Relaxed structures: Ga2SbS4

Films of Ga2SbS4 with (100) faces were cut to different thicknesses. Each has the bulk's composition, and bare surfaces. Indices refer to the conventional cell of the ordered crystal (I4/m). The in-plane lattice was held at the bulk's, and all atoms relaxed.

Ga2SbS4 (I4/m), relaxed in r2SCAN (VASP):
{"group": "I4/m", "cell": {"a": 7.391, "c": 6.087}, "sites": [["Ga", "4d", 0, 0.5, 0.25], ["S", "8h", 0.164, 0.6649, 0.5], ["Sb", "2a", 0, 0, 0]]}

Ga2SbS4 (I4/m), relaxed in PBEsol (GPAW):
{"group": "I4/m", "cell": {"a": 7.197, "c": 6.069}, "sites": [["Ga", "4d", 0, 0.5, 0.25], ["S", "8h", 0.1635, 0.6798, 0.5], ["Sb", "2a", 0, 0, 0]]}

The (100) surface of Ga2SbS4 (I4/m), 3.6 Å film, relaxed in r2SCAN (VASP):
7
Lattice="7.3921 0 0 0 6.0867 0 0 0 15.5569" pbc="T T F"
S 1.398 0 6.729
S 6.123 3.043 6.651
Ga 0 1.44 7.778
Sb 3.696 3.043 7.778
Ga 0 4.647 7.778
S 5.994 0 8.828
S 1.269 3.043 8.905

The (100) surface of Ga2SbS4 (I4/m), 3.6 Å film, relaxed in PBEsol (GPAW):
7
Lattice="7.1993 0 0 0 6.0741 0 0 0 15.5569" pbc="T T F"
S 5.976 3.037 6.57
S 1.496 0 6.812
Ga 0 1.442 7.778
Sb 3.6 3.037 7.778
Ga 0 4.632 7.778
S 5.703 0 8.745
S 1.223 3.037 8.987

The (100) surface of Ga2SbS4 (I4/m), 7.2 Å film, relaxed in r2SCAN (VASP):
14
Lattice="7.3921 0 0 0 6.0867 0 0 0 19.1565" pbc="T T F"
S 1.189 0 6.481
S 6.186 3.043 6.649
Ga 0.143 1.509 7.746
Ga 0.143 4.577 7.746
Sb 3.796 3.043 7.826
S 1.25 3.043 9.024
S 6.274 0 9.081
S 2.446 0 10.132
S 4.814 3.043 10.076
Sb 7.292 0 11.331
Ga 3.553 1.534 11.411
Ga 3.553 4.553 11.411
S 4.902 0 12.507
S 2.507 3.043 12.675

The (100) surface of Ga2SbS4 (I4/m), 7.2 Å film, relaxed in PBEsol (GPAW):
14
Lattice="7.1993 0 0 0 6.0741 0 0 0 19.1565" pbc="T T F"
S 1.323 0 6.529
S 6.039 3.037 6.589
Ga 0.153 1.507 7.732
Ga 0.153 4.567 7.732
Sb 3.679 3.037 7.94
S 6.006 0 9.011
S 1.207 3.037 9.119
S 2.393 0 10.037
S 4.793 3.037 10.146
Sb 7.12 0 11.217
Ga 3.446 1.53 11.425
Ga 3.446 4.544 11.425
S 4.76 0 12.568
S 2.277 3.037 12.627

The (100) surface of Ga2SbS4 (I4/m), 10.8 Å film, relaxed in r2SCAN (VASP):
21
Lattice="7.3921 0 0 0 6.0867 0 0 0 22.7562" pbc="T T F"
S 1.281 0 6.526
S 6.192 3.043 6.617
Ga 0.114 1.485 7.734
Ga 0.114 4.601 7.734
Sb 3.844 3.043 7.826
S 6.175 0 8.925
S 1.225 3.043 9.028
S 4.87 3.043 10.112
S 2.48 0 10.151
Sb 0 0 11.378
Ga 3.696 1.478 11.378
Ga 3.696 4.608 11.378
S 4.912 0 12.605
S 2.522 3.043 12.644
S 6.167 3.043 13.729
S 1.217 0 13.831
Sb 3.548 3.043 14.931
Ga 7.278 1.485 15.023
Ga 7.278 4.601 15.023
S 1.2 3.043 16.14
S 6.111 0 16.23

The (100) surface of Ga2SbS4 (I4/m), 10.8 Å film, relaxed in PBEsol (GPAW):
21
Lattice="7.1993 0 0 0 6.0741 0 0 0 22.7562" pbc="T T F"
S 1.383 0 6.642
S 6.059 3.037 6.641
Ga 0.131 1.482 7.814
Ga 0.131 4.592 7.814
Sb 3.707 3.037 7.924
S 5.93 0 8.963
S 1.212 3.037 9.193
S 2.421 0 10.075
S 4.846 3.037 10.141
Sb 0 0 11.378
Ga 3.6 1.479 11.378
Ga 3.6 4.595 11.378
S 2.353 3.037 12.615
S 4.779 0 12.681
S 5.987 3.037 13.564
S 1.27 0 13.793
Sb 3.492 3.037 14.832
Ga 7.068 1.482 14.943
Ga 7.068 4.592 14.943
S 5.816 0 16.114
S 1.14 3.037 16.115

The (100) surface of Ga2SbS4 (I4/m), 14.4 Å film, relaxed in r2SCAN (VASP):
28
Lattice="7.3921 0 0 0 6.0867 0 0 0 26.3559" pbc="T T F"
S 1.242 0 6.382
S 6.179 3.043 6.506
Ga 0.119 1.497 7.603
Ga 0.119 4.59 7.603
Sb 3.819 3.043 7.754
S 6.204 0 8.858
S 1.225 3.043 8.893
S 2.433 0 10.044
S 4.834 3.043 10.029
Sb 7.311 0 11.206
Ga 3.579 1.506 11.31
Ga 3.579 4.58 11.31
S 4.859 0 12.486
S 2.426 3.043 12.496
S 1.27 0 13.86
S 6.23 3.043 13.87
Ga 0.117 1.537 15.045
Ga 0.117 4.55 15.045
Sb 3.777 3.043 15.15
S 6.254 0 16.327
S 1.264 3.043 16.312
S 2.471 0 17.463
S 4.884 3.043 17.497
Sb 7.269 0 18.602
Ga 3.577 1.546 18.753
Ga 3.577 4.54 18.753
S 4.909 0 19.85
S 2.454 3.043 19.974

The (100) surface of Ga2SbS4 (I4/m), 14.4 Å film, relaxed in PBEsol (GPAW):
28
Lattice="7.1993 0 0 0 6.0741 0 0 0 26.3559" pbc="T T F"
S 1.385 0 6.576
S 6.06 3.037 6.589
Ga 0.148 1.49 7.744
Ga 0.148 4.585 7.744
Sb 3.726 3.037 7.951
S 5.956 0 8.93
S 1.221 3.037 9.124
S 2.425 0 10.074
S 4.857 3.037 10.171
Sb 7.168 0 11.28
Ga 3.544 1.503 11.411
Ga 3.544 4.571 11.411
S 2.292 3.037 12.562
S 4.771 0 12.671
S 6.028 3.037 13.685
S 1.308 0 13.793
Ga 0.056 1.534 14.944
Ga 0.056 4.54 14.944
Sb 3.631 3.037 15.076
S 5.942 0 16.185
S 1.175 3.037 16.282
S 2.379 0 17.232
S 4.843 3.037 17.426
Sb 7.073 0 18.405
Ga 3.451 1.548 18.612
Ga 3.451 4.527 18.612
S 4.738 0 19.767
S 2.215 3.037 19.78
